Relaxed structures: Pb2LaNbO6

In Pb2LaNbO6, every La atom was replaced by Al, Sc, As or Sb. Each began in the structure of Pb2LaNbO6, and the atoms and the lattice relaxed within its symmetry.

Pb2LaNbO6 (Pmm2), unstable to distortion according to a learned potential, relaxed in r2SCAN (VASP):
{"group": "Pmm2", "cell": {"a": 3.981, "b": 8.0, "c": 5.481}, "sites": [["La", "1c", 0.5, 0, 0.3569], ["Nb", "1d", 0.5, 0.5, 0.4203], ["O", "1a", 0, 0, 0.5574], ["O", "1b", 0, 0.5, 0.5006], ["O", "1c", 0.5, 0, 0.9504], ["O", "1d", 0.5, 0.5, 0.096], ["O", "2h", 0.5, 0.2733, 0.551], ["Pb", "2g", 0, 0.2258, 0.818]]}

Pb2AlNbO6 (Pmm2), relaxed in r2SCAN (VASP):
{"group": "Pmm2", "cell": {"a": 3.931, "b": 7.815, "c": 4.007}, "sites": [["Al", "1c", 0.5, 0, 0.4514], ["Nb", "1d", 0.5, 0.5, 0.4403], ["O", "1a", 0, 0, 0.4799], ["O", "1b", 0, 0.5, 0.4923], ["O", "1c", 0.5, 0, 0.9723], ["O", "1d", 0.5, 0.5, 0.9747], ["O", "2h", 0.5, 0.2463, 0.4786], ["Pb", "2g", 0, 0.2173, 0.9258]]}

Pb2AsNbO6 (Pmm2), unstable to distortion according to a learned potential, relaxed in r2SCAN (VASP):
{"group": "Pmm2", "cell": {"a": 4.048, "b": 8.168, "c": 4.501}, "sites": [["As", "1c", 0.5, 0, 0.4228], ["Nb", "1d", 0.5, 0.5, 0.4117], ["O", "1a", 0, 0, 0.4996], ["O", "1b", 0, 0.5, 0.4957], ["O", "1c", 0.5, 0, 0.039], ["O", "1d", 0.5, 0.5, 0.0117], ["O", "2h", 0.5, 0.2704, 0.5281], ["Pb", "2g", 0, 0.228, 0.8414]]}

Pb2SbNbO6 (Pmm2), unstable to distortion according to a learned potential, relaxed in r2SCAN (VASP):
{"group": "Pmm2", "cell": {"a": 3.959, "b": 8.017, "c": 5.117}, "sites": [["Nb", "1d", 0.5, 0.5, 0.4103], ["O", "1a", 0, 0, 0.55], ["O", "1b", 0, 0.5, 0.5022], ["O", "1c", 0.5, 0, 0.9751], ["O", "1d", 0.5, 0.5, 0.0609], ["O", "2h", 0.5, 0.2704, 0.537], ["Pb", "2g", 0, 0.2301, 0.8351], ["Sb", "1c", 0.5, 0, 0.377]]}
